Monoclinic SbTeSe4 from first principles

This crystal was built from SbTeSe4 (P2/m) by rearranging the Sb and Te atoms into a pattern of space group C2/c.

Structure relaxed by r2SCAN+D3(BJ) in the program VASP.

Computing times, on virtual CPUs of a shared Intel Xeon server
Method | k-points | One run
r2SCAN+D3(BJ) (VASP) | 5×5×3 | not given
r2SCAN+D3(BJ) (GPAW) | 5×5×3 | 20 min on 8 CPUs
One run is the wall time to compute the 24-atom cell from scratch, at fixed geometry with those k-points, plus any analysis of its bands, orbitals and charges, which differs between methods.

The density of states is a broadened average over interpolated bands, and can be 20% or more from the value at the Fermi level itself.

The crystal is monoclinic, C2/c (No. 15), with a = 13.429 Å, b = 7.774 Å, c = 12.545 Å, β = 100.4°. Its sites are Se 8f (0.3147, 0.376, 0.1362), 8f (0.0641, 0.123, 0.1358), 8f (0.1856, 0.375, 0.3651), 8f (0.0651, 0.626, 0.1353); Sb 8f (0.1249, 0.125, 0.4999); Te 8f (0.1252, 0.375, 0.0001).

In r2SCAN+D3(BJ) another ordering, of space group C2/m, lies 2 meV/atom lower.

Property | r2SCAN+D3(BJ)
Formation energy (eV/atom) | −0.091
Volume per atom (Å³) | 26.84
Density of states within 0.4 eV of E_F (states/eV per atom) | 0.35

It has no band gap in r2SCAN+D3(BJ), and the states at the Fermi level are mainly Se p.